Relaxed structures: Fe3Co2Al3

In Fe3Co2Al3 at 3 GPa, every Al atom was replaced by Zn, Ga or Sn. Each began in the structure of Fe3Co2Al3, and the atoms and the lattice relaxed at 3 GPa within its symmetry.

Fe3Co2Zn3 (R3m), at 3 GPa, spin-polarized, relaxed in PBEsol (VASP):
{"group": "R3m", "cell": {"a": 3.992, "c": 19.546}, "sites": [["Co", "3a", 0, 0, 0.2519], ["Co", "3a", 0, 0, 0.7521], ["Fe", "3a", 0, 0, 0.0014], ["Fe", "3a", 0, 0, 0.5021], ["Fe", "3a", 0, 0, 0.877], ["Zn", "3a", 0, 0, 0.1285], ["Zn", "3a", 0, 0, 0.3773], ["Zn", "3a", 0, 0, 0.6252]]}

Fe3Co2Ga3 (R3m), at 3 GPa, spin-polarized, relaxed in PBEsol (VASP):
{"group": "R3m", "cell": {"a": 3.978, "c": 19.568}, "sites": [["Co", "3a", 0, 0, 0.2479], ["Co", "3a", 0, 0, 0.7478], ["Fe", "3a", 0, 0, 0.1226], ["Fe", "3a", 0, 0, 0.4981], ["Fe", "3a", 0, 0, 0.999], ["Ga", "3a", 0, 0, 0.3757], ["Ga", "3a", 0, 0, 0.6233], ["Ga", "3a", 0, 0, 0.8703]]}

Fe3Co2Sn3 (R3m), at 3 GPa, spin-polarized, relaxed in PBEsol (VASP):
{"group": "R3m", "cell": {"a": 4.21, "c": 21.219}, "sites": [["Co", "3a", 0, 0, 0.2458], ["Co", "3a", 0, 0, 0.7486], ["Fe", "3a", 0, 0, 0.0012], ["Fe", "3a", 0, 0, 0.1235], ["Fe", "3a", 0, 0, 0.4967], ["Sn", "3a", 0, 0, 0.3789], ["Sn", "3a", 0, 0, 0.623], ["Sn", "3a", 0, 0, 0.867]]}
